Relaxed structures: SiGe

One point defect at a time was put into SiGe: Si vacancy (site 1 of 4); Si vacancy (site 4 of 4); H interstitial. The perfect cell has 32 atoms. Its lattice was held, and the atoms relaxed.

A neutral Si vacancy (site 1 of 4) in SiGe (Pm), 32-atom cell, relaxed in PBE (GPAW):
31
Lattice="0 -7.9431 0 4.5822 -3.9716 6.4799 -9.1505 0 6.4701" pbc="T T T"
Si -2.283 -7.943 4.05
Ge 1.175 -9.932 4.059
Ge 1.175 -5.954 4.059
Ge -5.738 -5.947 4.083
Si -2.305 -3.972 4.115
Ge -5.738 -1.997 4.083
Si -6.867 -7.943 4.9
Si -0.012 -7.943 4.86
Si -3.405 -5.981 4.875
Si -0.018 -3.972 4.867
Si -3.405 -1.962 4.875
Ge 3.447 -9.903 7.145
Ge 3.447 -5.983 7.145
Si 0 -7.943 7.245
Si -6.884 -3.972 7.225
Si -0.005 -3.972 7.236
Ge -3.496 -9.828 7.334
Si -6.809 -7.943 7.307
Ge -3.496 -6.058 7.334
Ge -7.99 -5.964 8.043
Ge 2.284 -3.972 8.05
Ge -7.99 -1.979 8.043
Ge -1.127 -9.93 8.07
Ge 2.268 -7.943 8.115
Ge -1.127 -5.957 8.07
Ge -4.567 -3.972 8.077
Ge -4.661 -7.943 8.602
Si -4.555 -3.972 10.54
Si -5.603 -9.876 11.166
Si -5.603 -6.01 11.166
Si -2.353 -7.943 11.327

A neutral Si vacancy (site 4 of 4) in SiGe (Pm), 32-atom cell, relaxed in PBE (GPAW):
31
Lattice="0 -7.9431 0 4.5822 -3.9716 6.4799 -9.1505 0 6.4701" pbc="T T T"
Ge -1.167 -5.957 0.841
Si -2.264 -7.965 4.034
Si -2.264 -3.95 4.034
Ge -5.709 -5.957 4.095
Ge -5.731 -1.986 4.099
Ge 1.103 -1.986 4.053
Ge 1.306 -5.957 4.234
Si -3.365 -5.957 4.791
Si -3.391 -1.986 4.848
Si 3.437 -9.929 4.876
Si -6.907 -7.928 4.906
Si -0.009 -7.929 4.886
Si -6.907 -3.986 4.906
Si -0.009 -3.985 4.886
Ge 3.399 -5.957 6.678
Ge -3.434 -5.957 7.245
Si 0.005 -7.956 7.263
Si -6.868 -7.946 7.281
Si -6.868 -3.968 7.281
Si 0.005 -3.959 7.263
Ge -3.443 -1.986 7.29
Ge 2.313 -7.846 8.031
Ge 2.313 -4.069 8.031
Ge -8.079 -1.986 7.978
Ge -1.118 -9.929 8.104
Ge -1.112 -5.957 8.085
Ge -4.614 -7.933 8.195
Ge -7.94 -5.957 8.159
Ge -4.614 -3.982 8.195
Si -4.605 -7.961 10.656
Si -4.605 -3.953 10.656

A neutral H interstitial in SiGe (Pm), 32-atom cell, relaxed in PBE (GPAW):
33
Lattice="0 -7.9431 0 4.5822 -3.9716 6.4799 -9.1505 0 6.4701" pbc="T T T"
Ge -2.332 -4.006 1.655
Ge 1.358 -9.584 3.934
Si -2.312 -7.985 4.087
Ge -5.76 -5.991 4.078
Ge 1.155 -6.023 4.077
Si -2.394 -4.046 4.092
Ge -5.733 -2.017 4.121
H 0.52 -3.032 4.475
Si -3.458 -6.025 4.85
Si -0.074 -7.916 4.913
Si -6.887 -3.997 4.898
Si -3.415 -2.021 4.855
Si -0.248 -4.323 5.03
Si -6.862 -7.937 7.22
Ge 3.41 -9.959 7.272
Si -0.008 -7.983 7.275
Ge -3.447 -5.994 7.264
Ge 3.411 -5.987 7.275
Si -6.867 -4.007 7.262
Si -0.042 -4.043 7.345
Ge -3.45 -2.014 7.266
Ge -7.972 -1.984 7.978
Ge -1.134 -9.961 8.082
Ge -4.617 -7.97 8.127
Ge -8.001 -5.98 8.07
Ge -1.145 -6.027 8.128
Ge -4.611 -4.005 8.125
Ge 2.246 -4.006 8.128
Si -4.544 -7.939 10.568
Si -4.584 -4.004 10.561
Si -5.597 -9.923 11.336
Si -5.691 -5.98 11.332
Si -2.332 -3.995 11.341
